Relaxed structures: HfTa2MoC3

In HfTa2MoC3, one Ta atom in 8 (site 1 of 2) was replaced by Ti, Nb or Pb. All runs used one cell of 28 atoms, in which the atoms and the lattice relaxed.

HfTa2MoC3 (R3m), relaxed in HSE06:
{"group": "R3m", "cell": {"a": 3.109, "c": 30.722}, "sites": [["C", "3a", 0, 0, 0.0027], ["C", "3a", 0, 0, 0.4957], ["C", "3a", 0, 0, 0.9198], ["Hf", "3a", 0, 0, 0.2063], ["Mo", "3a", 0, 0, 0.6272], ["Ta", "3a", 0, 0, 0.3753], ["Ta", "3a", 0, 0, 0.7879]]}

HfTa2MoC3 (R3m), relaxed in HISS:
{"group": "R3m", "cell": {"a": 3.098, "c": 30.639}, "sites": [["C", "3a", 0, 0, 0.0027], ["C", "3a", 0, 0, 0.4958], ["C", "3a", 0, 0, 0.9198], ["Hf", "3a", 0, 0, 0.2064], ["Mo", "3a", 0, 0, 0.6272], ["Ta", "3a", 0, 0, 0.3753], ["Ta", "3a", 0, 0, 0.7879]]}

Ti substituting for Ta (site 1 of 2) in HfTa2MoC3 (R3m), 1 in 8, relaxed in r2SCAN:
{"group": "R3m", "cell": {"a": 6.228, "c": 30.788}, "sites": [["C", "3a", 0, 0, 0.4195], ["C", "3a", 0, 0, 0.5028], ["C", "3a", 0, 0, 0.9954], ["C", "9b", 0.0008, 0.5004, 0.5032], ["C", "9b", 0.1668, 0.3336, 0.7529], ["C", "9b", 0.167, 0.3341, 0.329], ["Hf", "3a", 0, 0, 0.7065], ["Hf", "9b", 0.1667, 0.3334, 0.0395], ["Mo", "3a", 0, 0, 0.1272], ["Mo", "9b", 0.1667, 0.3335, 0.4608], ["Ta", "3a", 0, 0, 0.2878], ["Ta", "9b", 0.0001, 0.5, 0.2879], ["Ta", "9b", 0.0004, 0.5002, 0.8755], ["Ti", "3a", 0, 0, 0.8743]]}

Ti substituting for Ta (site 1 of 2) in HfTa2MoC3 (R3m), 1 in 8, relaxed in PBEsol:
{"group": "R3m", "cell": {"a": 6.192, "c": 30.587}, "sites": [["C", "3a", 0, 0, 0.0047], ["C", "3a", 0, 0, 0.4975], ["C", "3a", 0, 0, 0.5803], ["C", "9b", 0.0003, 0.5002, 0.5802], ["C", "9b", 0.0008, 0.5004, 0.0044], ["C", "9b", 0.1673, 0.3347, 0.8304], ["Hf", "3a", 0, 0, 0.2934], ["Hf", "9b", 0, 0.5, 0.2936], ["Mo", "3a", 0, 0, 0.8727], ["Mo", "9b", 0.0002, 0.5001, 0.8725], ["Ta", "3a", 0, 0, 0.7121], ["Ta", "9b", 0.1667, 0.3335, 0.0454], ["Ta", "9b", 0.1669, 0.3338, 0.4579], ["Ti", "3a", 0, 0, 0.126]]}

Ti substituting for Ta (site 1 of 2) in HfTa2MoC3 (R3m), 1 in 8, relaxed in HSE06:
{"group": "R3m", "cell": {"a": 6.203, "c": 30.728}, "sites": [["C", "3a", 0, 0, 0.0045], ["C", "3a", 0, 0, 0.4977], ["C", "3a", 0, 0, 0.5801], ["C", "9b", 0.0003, 0.5001, 0.5799], ["C", "9b", 0.0007, 0.5004, 0.0043], ["C", "9b", 0.1674, 0.3349, 0.8306], ["Hf", "3a", 0, 0, 0.2935], ["Hf", "9b", 0, 0.5, 0.2938], ["Mo", "3a", 0, 0, 0.8726], ["Mo", "9b", 0.0001, 0.5, 0.8723], ["Ta", "3a", 0, 0, 0.7122], ["Ta", "9b", 0.0002, 0.5001, 0.7122], ["Ta", "9b", 0.1668, 0.3336, 0.458], ["Ti", "3a", 0, 0, 0.1259]]}

Nb substituting for Ta (site 1 of 2) in HfTa2MoC3 (R3m), 1 in 8, relaxed in r2SCAN:
{"group": "R3m", "cell": {"a": 6.243, "c": 30.79}, "sites": [["C", "3a", 0, 0, 0.0806], ["C", "3a", 0, 0, 0.5044], ["C", "3a", 0, 0, 0.9967], ["C", "9b", 0.0015, 0.5008, 0.997], ["C", "9b", 0.1668, 0.3336, 0.414], ["C", "9b", 0.1668, 0.3336, 0.8375], ["Hf", "3a", 0, 0, 0.7937], ["Hf", "9b", 0.1667, 0.3333, 0.127], ["Mo", "3a", 0, 0, 0.373], ["Mo", "9b", 0.0001, 0.5001, 0.3729], ["Nb", "3a", 0, 0, 0.6246], ["Ta", "3a", 0, 0, 0.2121], ["Ta", "9b", 0.1669, 0.3337, 0.9579], ["Ta", "9b", 0.167, 0.334, 0.5454]]}

Nb substituting for Ta (site 1 of 2) in HfTa2MoC3 (R3m), 1 in 8, relaxed in PBEsol:
{"group": "R3m", "cell": {"a": 6.207, "c": 30.601}, "sites": [["C", "3a", 0, 0, 0.4197], ["C", "3a", 0, 0, 0.5029], ["C", "3a", 0, 0, 0.9955], ["C", "9b", 0.0002, 0.5001, 0.9957], ["C", "9b", 0.0002, 0.5001, 0.4196], ["C", "9b", 0.1673, 0.3346, 0.836], ["Hf", "3a", 0, 0, 0.7064], ["Hf", "9b", 0, 0.5, 0.7064], ["Mo", "3a", 0, 0, 0.1271], ["Mo", "9b", 0.1667, 0.3335, 0.4606], ["Nb", "3a", 0, 0, 0.8751], ["Ta", "3a", 0, 0, 0.288], ["Ta", "9b", 0.0004, 0.5002, 0.8754], ["Ta", "9b", 0.0006, 0.5003, 0.288]]}

Nb substituting for Ta (site 1 of 2) in HfTa2MoC3 (R3m), 1 in 8, relaxed in HSE06:
{"group": "R3m", "cell": {"a": 6.219, "c": 30.716}, "sites": [["C", "3a", 0, 0, 0.4199], ["C", "3a", 0, 0, 0.5028], ["C", "3a", 0, 0, 0.9956], ["C", "9b", 0.0002, 0.5001, 0.4198], ["C", "9b", 0.0002, 0.5001, 0.9958], ["C", "9b", 0.1671, 0.3343, 0.836], ["Hf", "3a", 0, 0, 0.7064], ["Hf", "9b", 0.1667, 0.3334, 0.0397], ["Mo", "3a", 0, 0, 0.1272], ["Mo", "9b", 0.1667, 0.3335, 0.4606], ["Nb", "3a", 0, 0, 0.875], ["Ta", "3a", 0, 0, 0.2879], ["Ta", "9b", 0.0004, 0.5002, 0.8752], ["Ta", "9b", 0.0005, 0.5003, 0.2879]]}

Pb substituting for Ta (site 1 of 2) in HfTa2MoC3 (R3m), 1 in 8, relaxed in r2SCAN:
{"group": "R3m", "cell": {"a": 6.241, "c": 31.305}, "sites": [["C", "3a", 0, 0, 0.0809], ["C", "3a", 0, 0, 0.504], ["C", "3a", 0, 0, 0.9984], ["C", "9b", 0.0057, 0.5029, 0.9998], ["C", "9b", 0.1667, 0.3335, 0.4144], ["C", "9b", 0.1669, 0.3338, 0.8366], ["Hf", "3a", 0, 0, 0.7919], ["Hf", "9b", 0.1668, 0.3337, 0.1273], ["Mo", "3a", 0, 0, 0.3754], ["Mo", "9b", 0.167, 0.334, 0.7068], ["Pb", "3a", 0, 0, 0.6099], ["Ta", "3a", 0, 0, 0.2129], ["Ta", "9b", 0.169, 0.3379, 0.9611], ["Ta", "9b", 0.1725, 0.3451, 0.5429]]}

Pb substituting for Ta (site 1 of 2) in HfTa2MoC3 (R3m), 1 in 8, relaxed in PBEsol:
{"group": "R3m", "cell": {"a": 6.203, "c": 31.137}, "sites": [["C", "3a", 0, 0, 0.0807], ["C", "3a", 0, 0, 0.5041], ["C", "3a", 0, 0, 0.9989], ["C", "9b", 0.0042, 0.5021, 0.0001], ["C", "9b", 0.1668, 0.3335, 0.4141], ["C", "9b", 0.167, 0.334, 0.8367], ["Hf", "3a", 0, 0, 0.792], ["Hf", "9b", 0.1668, 0.3337, 0.1271], ["Mo", "3a", 0, 0, 0.3752], ["Mo", "9b", 0.167, 0.3341, 0.7067], ["Pb", "3a", 0, 0, 0.6102], ["Ta", "3a", 0, 0, 0.2126], ["Ta", "9b", 0.1689, 0.3379, 0.9612], ["Ta", "9b", 0.1722, 0.3443, 0.5428]]}

Pb substituting for Ta (site 1 of 2) in HfTa2MoC3 (R3m), 1 in 8, relaxed in HSE06:
{"group": "R3m", "cell": {"a": 6.216, "c": 31.229}, "sites": [["C", "3a", 0, 0, 0.001], ["C", "3a", 0, 0, 0.496], ["C", "3a", 0, 0, 0.9195], ["C", "9b", 0.0001, 0.5, 0.9194], ["C", "9b", 0.0004, 0.5002, 0.4966], ["C", "9b", 0.169, 0.3381, 0.3332], ["Hf", "3a", 0, 0, 0.2081], ["Hf", "9b", 0.0004, 0.5002, 0.2061], ["Mo", "3a", 0, 0, 0.6248], ["Mo", "9b", 0.0008, 0.5004, 0.6267], ["Pb", "3a", 0, 0, 0.3899], ["Ta", "3a", 0, 0, 0.7873], ["Ta", "9b", 0.0045, 0.5022, 0.372], ["Ta", "9b", 0.0111, 0.5055, 0.7904]]}

Pb substituting for Ta (site 1 of 2) in HfTa2MoC3 (R3m), 1 in 8, relaxed in HISS:
{"group": "R3m", "cell": {"a": 6.195, "c": 31.119}, "sites": [["C", "3a", 0, 0, 0.4196], ["C", "3a", 0, 0, 0.5011], ["C", "3a", 0, 0, 0.9961], ["C", "9b", 0, 0.5, 0.4194], ["C", "9b", 0.0004, 0.5002, 0.9967], ["C", "9b", 0.1691, 0.3383, 0.8333], ["Hf", "3a", 0, 0, 0.7082], ["Hf", "9b", 0.0004, 0.5002, 0.7061], ["Mo", "3a", 0, 0, 0.1248], ["Mo", "9b", 0.0008, 0.5004, 0.1267], ["Pb", "3a", 0, 0, 0.8897], ["Ta", "3a", 0, 0, 0.2873], ["Ta", "9b", 0.0044, 0.5022, 0.872], ["Ta", "9b", 0.011, 0.5055, 0.2902]]}
